Relaxed structures: Cd2ZnS2Te

One point defect at a time was put into Cd2ZnS2Te: Cd vacancy (site 1 of 4); Te-on-Cd antisite (site 1 of 4). The perfect cell has 36 atoms. Its lattice was held, and the atoms relaxed.

A neutral Cd vacancy (site 1 of 4) in Cd2ZnS2Te (P3m1), 36-atom cell, spin-polarized, relaxed in r2SCAN:
{"group": "P31m", "cell": {"a": 7.31, "c": 20.557}, "sites": [["Cd", "1a", 0, 0, 0.1679], ["Cd", "2b", "1/3", "2/3", 0.1666], ["Cd", "2b", "1/3", "2/3", 0.8529], ["Cd", "3c", 0, 0.6656, 0.3309], ["Cd", "3c", 0, 0.669, 0.0021], ["S", "1a", 0, 0, 0.0453], ["S", "1a", 0, 0, 0.3707], ["S", "2b", "1/3", "2/3", 0.0438], ["S", "2b", "1/3", "2/3", 0.3722], ["S", "3c", 0, 0.6659, 0.2081], ["S", "3c", 0, 0.6704, 0.8801], ["Te", "1a", 0, 0, 0.7201], ["Te", "2b", "1/3", "2/3", 0.708], ["Te", "3c", 0, 0.6684, 0.5333], ["Zn", "1a", 0, 0, 0.483], ["Zn", "2b", "1/3", "2/3", 0.4847], ["Zn", "3c", 0, 0.6804, 0.6624]]}

A neutral Cd vacancy (site 1 of 4) in Cd2ZnS2Te (P3m1), 36-atom cell, spin-polarized, relaxed in PBEsol:
{"group": "P31m", "cell": {"a": 7.242, "c": 20.395}, "sites": [["Cd", "1a", 0, 0, 0.1674], ["Cd", "2b", "1/3", "2/3", 0.166], ["Cd", "2b", "1/3", "2/3", 0.8529], ["Cd", "3c", 0, 0.6654, 0.3305], ["Cd", "3c", 0, 0.6688, 0.0012], ["S", "1a", 0, 0, 0.0447], ["S", "1a", 0, 0, 0.3703], ["S", "2b", "1/3", "2/3", 0.0432], ["S", "2b", "1/3", "2/3", 0.3722], ["S", "3c", 0, 0.6658, 0.2077], ["S", "3c", 0, 0.6734, 0.8792], ["Te", "1a", 0, 0, 0.7236], ["Te", "2b", "1/3", "2/3", 0.7089], ["Te", "3c", 0, 0.6689, 0.5342], ["Zn", "1a", 0, 0, 0.4828], ["Zn", "2b", "1/3", "2/3", 0.4851], ["Zn", "3c", 0, 0.6824, 0.6633]]}

A neutral Te-on-Cd antisite (site 1 of 4) in Cd2ZnS2Te (P3m1), 36-atom cell, relaxed in r2SCAN:
36
Lattice="-6.3305 -3.6549 0 0 7.3099 0 0 0 -20.5573" pbc="T T T"
S -1.903 1.323 -18.233
S -4.21 4.637 -18.233
S -0.031 4.888 -18.248
Cd -1.999 3.73 -17.353
Cd -0.011 7.172 -17.353
Te -3.503 -0.417 -17.1
Te -0.003 0.027 -14.511
Te -2.138 3.64 -14.511
Te -4.242 0.01 -14.305
Zn -0.099 4.928 -13.554
Zn -2.067 1.24 -13.495
Zn -4.22 4.821 -13.495
Te -2.11 1.229 -10.872
Te -4.232 4.864 -10.872
Te -0.02 4.882 -10.911
Zn -4.238 0.007 -9.964
Zn -0.013 -0.006 -9.924
Zn -2.114 3.665 -9.924
S -4.255 0.017 -7.639
S -0.031 0.011 -7.605
S -2.138 3.672 -7.605
Cd -4.252 -2.412 -6.838
Cd -2.15 1.229 -6.838
Cd -0.024 4.884 -6.823
S -4.28 -2.394 -4.304
S -2.179 1.245 -4.304
S -0.052 4.901 -4.291
Cd -4.278 0.031 -3.479
Cd -0.06 0.035 -3.534
Cd -2.173 3.685 -3.534
S -0.096 0.064 -1.003
S -2.215 3.702 -1.003
S -4.326 0.058 -0.943
Cd -4.322 -2.381 -0.226
Cd -2.212 1.274 -0.226
Cd -0.144 4.954 -0.158

A neutral Te-on-Cd antisite (site 1 of 4) in Cd2ZnS2Te (P3m1), 36-atom cell, relaxed in PBEsol:
36
Lattice="-6.2722 -3.6212 0 0 7.2425 0 0 0 -20.3947" pbc="T T T"
S -6.239 1.185 -18.086
S -1.875 1.319 -18.093
S -4.173 4.582 -18.093
Cd -1.971 3.714 -17.226
Cd -0.023 7.088 -17.226
Te -3.459 -0.42 -16.967
Te -0.014 0.033 -14.417
Te -2.129 3.613 -14.417
Te -4.213 0.016 -14.198
Zn -0.112 4.89 -13.453
Zn -2.056 1.236 -13.396
Zn -4.191 4.78 -13.396
Te -2.092 1.22 -10.794
Te -4.195 4.819 -10.794
Te -0.022 4.838 -10.833
Zn -4.2 0.008 -9.887
Zn -0.015 -0.005 -9.845
Zn -2.096 3.633 -9.845
S -4.217 0.018 -7.575
S -0.033 0.012 -7.539
S -2.12 3.639 -7.539
Cd -4.215 -2.388 -6.777
Cd -2.132 1.219 -6.777
Cd -0.025 4.84 -6.764
S -4.239 -2.375 -4.264
S -2.156 1.233 -4.264
S -0.05 4.855 -4.253
Cd -0.058 0.032 -3.498
Cd -2.15 3.651 -3.498
Cd -4.237 0.029 -3.449
S -0.096 0.06 -0.987
S -2.193 3.67 -0.987
S -4.291 0.061 -0.934
Cd -4.282 -2.356 -0.222
Cd -2.194 1.261 -0.222
Cd -0.147 4.91 -0.14
